Relaxed structures: ZrNbTi2Si4

In ZrNbTi2Si4, every Ti atom was replaced by Mo, Hf or Ta. Each began in the structure of ZrNbTi2Si4, and the atoms and the lattice relaxed within its symmetry.

ZrNbMo2Si4 (Pmmm), held on the lattice of ZrNbTi2Si4, relaxed in PBEsol (VASP):
{"group": "Pmmm", "cell": {"a": 3.634, "b": 4.433, "c": 7.612}, "sites": [["Mo", "1d", 0.5, 0, 0.5], ["Mo", "1e", 0, 0.5, 0], ["Nb", "1g", 0, 0.5, 0.5], ["Si", "2q", 0, 0, 0.26], ["Si", "2t", 0.5, 0.5, 0.2531], ["Zr", "1b", 0.5, 0, 0]]}
